Relaxed structures: WRu2Zn

Films of WRu2Zn with (110) faces were cut to different thicknesses. Each has the bulk's composition, and bare surfaces. The in-plane lattice was held at the bulk's, and all atoms relaxed.

WRu2Zn (P4/mmm), relaxed in r2SCAN+D3(BJ)-ATM:
{"group": "P4/mmm", "cell": {"a": 3.066, "c": 5.973}, "sites": [["Ru", "2h", 0.5, 0.5, 0.2499], ["W", "1a", 0, 0, 0], ["Zn", "1b", 0, 0, 0.5]]}

The (110) surface of WRu2Zn (P4/mmm), 4.3 Å film, relaxed in r2SCAN:
8
Lattice="5.9867 0 0 0 4.3438 0 0 0 15.1583" pbc="T T F"
Zn 2.993 2.172 6.327
Ru 1.468 0 6.599
Ru 4.519 0 6.599
W 0 2.172 6.586
W 0 0 8.573
Ru 1.468 2.172 8.559
Ru 4.519 2.172 8.559
Zn 2.993 0 8.831

The (110) surface of WRu2Zn (P4/mmm), 4.3 Å film, relaxed in PBEsol:
8
Lattice="5.9752 0 0 0 4.3166 0 0 0 15.1583" pbc="T T F"
Zn 2.988 2.158 6.295
Ru 1.481 0 6.62
Ru 4.495 0 6.62
W 0 2.158 6.579
Ru 1.481 2.158 8.538
Ru 4.495 2.158 8.538
W 0 0 8.579
Zn 2.988 0 8.863

The (110) surface of WRu2Zn (P4/mmm), 4.3 Å film, relaxed in r2SCAN+D3(BJ)-ATM:
8
Lattice="5.9727 0 0 0 4.3355 0 0 0 15.1583" pbc="T T F"
Zn 2.986 2.168 6.319
Ru 1.469 0 6.602
Ru 4.503 0 6.602
W 0 2.168 6.581
W 0 0 8.577
Ru 1.469 2.168 8.556
Ru 4.503 2.168 8.556
Zn 2.986 0 8.839

The (110) surface of WRu2Zn (P4/mmm), 6.5 Å film, relaxed in r2SCAN:
12
Lattice="5.9867 0 0 0 4.3438 0 0 0 17.3166" pbc="T T F"
Zn 2.993 2.172 6.206
Ru 1.494 0 6.603
Ru 4.492 0 6.603
W 0 2.172 6.576
W 0 0 8.658
Zn 2.993 0 8.658
Ru 1.526 2.172 8.658
Ru 4.461 2.172 8.658
Ru 1.494 0 10.713
Ru 4.492 0 10.713
W 0 2.172 10.741
Zn 2.993 2.172 11.111

The (110) surface of WRu2Zn (P4/mmm), 6.5 Å film, relaxed in PBEsol:
12
Lattice="5.9752 0 0 0 4.3166 0 0 0 17.3166" pbc="T T F"
Zn 2.988 2.158 6.205
Ru 1.5 0 6.614
Ru 4.476 0 6.614
W 0 2.158 6.61
W 0 0 8.658
Zn 2.988 0 8.658
Ru 1.55 2.158 8.658
Ru 4.425 2.158 8.658
Ru 1.5 0 10.702
Ru 4.476 0 10.702
W 0 2.158 10.707
Zn 2.988 2.158 11.112

The (110) surface of WRu2Zn (P4/mmm), 6.5 Å film, relaxed in r2SCAN+D3(BJ)-ATM:
12
Lattice="5.9727 0 0 0 4.3355 0 0 0 17.3166" pbc="T T F"
Zn 2.986 2.168 6.212
Ru 1.493 0 6.605
Ru 4.479 0 6.605
W 0 2.168 6.573
W 0 0 8.658
Zn 2.986 0 8.658
Ru 1.523 2.168 8.658
Ru 4.45 2.168 8.658
Ru 1.493 0 10.712
Ru 4.479 0 10.712
W 0 2.168 10.744
Zn 2.986 2.168 11.105

The (110) surface of WRu2Zn (P4/mmm), 8.6 Å film, relaxed in r2SCAN:
16
Lattice="5.9867 0 0 0 4.3438 0 0 0 19.4749" pbc="T T F"
Zn 2.993 2.172 6.227
W 0 2.172 6.499
Ru 1.511 0 6.619
Ru 4.476 0 6.619
W 0 0 8.601
Ru 1.484 2.172 8.63
Ru 4.503 2.172 8.63
Zn 2.993 0 8.704
Ru 1.484 0 10.845
Ru 4.503 0 10.845
Zn 2.993 2.172 10.771
W 0 2.172 10.874
Ru 1.511 2.172 12.856
Ru 4.476 2.172 12.856
W 0 0 12.976
Zn 2.993 0 13.248

The (110) surface of WRu2Zn (P4/mmm), 8.6 Å film, relaxed in PBEsol:
16
Lattice="5.9752 0 0 0 4.3166 0 0 0 19.4749" pbc="T T F"
Zn 2.988 2.158 6.235
W 0 2.158 6.516
Ru 1.514 0 6.635
Ru 4.461 0 6.635
W 0 0 8.611
Ru 1.489 2.158 8.632
Ru 4.486 2.158 8.632
Zn 2.988 0 8.713
Ru 1.489 0 10.843
Ru 4.486 0 10.843
Zn 2.988 2.158 10.762
W 0 2.158 10.864
Ru 1.514 2.158 12.839
Ru 4.461 2.158 12.839
W 0 0 12.959
Zn 2.988 0 13.24

The (110) surface of WRu2Zn (P4/mmm), 8.6 Å film, relaxed in r2SCAN+D3(BJ)-ATM:
16
Lattice="5.9727 0 0 0 4.3355 0 0 0 19.4749" pbc="T T F"
Zn 2.986 2.168 6.232
W 0 2.168 6.499
Ru 1.51 0 6.623
Ru 4.463 0 6.623
W 0 0 8.604
Ru 1.483 2.168 8.632
Ru 4.49 2.168 8.632
Zn 2.986 0 8.707
Ru 1.483 0 10.843
Ru 4.49 0 10.843
Zn 2.986 2.168 10.768
W 0 2.168 10.871
Ru 1.51 2.168 12.852
Ru 4.463 2.168 12.852
W 0 0 12.975
Zn 2.986 0 13.243
